Crystal record: Ti6N5 (C2/m)

The starting structure is a calculated one, made by putting other elements into a structure from the Materials Project or the Crystallography Open Database and relaxing it with the learned potential PET-OMat.

r2SCAN: meta-GGA DFT (our DFT code), gave the structure
HSE06: hybrid DFT (our DFT code), at the r2SCAN geometry
PBEsol: plane-wave DFT (our DFT code), relaxed for itself
PET-MAD-S 1.6: machine-learned potential, relaxed for itself

Computing times, on virtual CPUs of a shared AMD EPYC server
Method | k-points | One run
r2SCAN (our DFT code) | 7×7×6 | 58 s on 1 CPU
r2SCAN (VASP) | 7×7×6 | not given
PBEsol (our DFT code) | 7×7×6 | 32 s on 1 CPU
r2SCAN+D3(BJ)-ATM (our DFT code) | 7×7×6 | 33 s on 1 CPU
HSE06 (our DFT code) | 7×7×6 | 72 s on 4 CPUs
HISS (our DFT code) | 7×7×6 | 73 s on 4 CPUs
PET-MAD-S 1.6 | n/a | under 1 s on 1 CPU
One run is the wall time to compute the 11-atom cell from scratch, at fixed geometry with those k-points, plus any analysis of its bands, orbitals and charges, which differs between methods.

HSE06 tends to make a metal's bands too wide and its moments too large, so a GGA is often nearer to measurement. The density of states is a broadened average over interpolated bands, and can be 20% or more from the value at the Fermi level itself.

data_Ti6N5
_symmetry_space_group_name_H-M 'C2/m'
_symmetry_Int_Tables_number 12
_cell_length_a 5.184
_cell_length_b 8.961
_cell_length_c 5.183
_cell_angle_alpha 90
_cell_angle_beta 109.55
_cell_angle_gamma 90
loop_
_atom_site_label
_atom_site_fract_x
_atom_site_fract_y
_atom_site_fract_z
N1 0 0 0
N2 0 0.3344 0
N3 0 0.1654 0.5
Ti1 0.2376 0 0.7618
Ti2 0.2419 0.1748 0.2464

At 0 K, PBEsol finds no imaginary vibration at the zone centre.

Property | r2SCAN | HSE06 | PBEsol | PET-MAD-S 1.6
Formation energy (eV/atom) | −1.863 | n/a | −1.860 | −1.930
Volume per atom (Å³) | 10.31 | n/a | 10.12 | 10.28
Bulk modulus (GPa) | n/a | n/a | 249 | 221
Density of states within 0.4 eV of E_F (states/eV per atom) | 0.41 | 0.33 | 0.40 | n/a
Shear modulus (GPa) | n/a | n/a | 163 | 146
Debye temperature from elasticity (K) | n/a | n/a | 844 | 801
Highest phonon at Γ (cm⁻¹) | n/a | n/a | 670 | 616

It has no band gap in r2SCAN, and the states at the Fermi level are mainly Ti d. It has none in HSE06 or HISS either.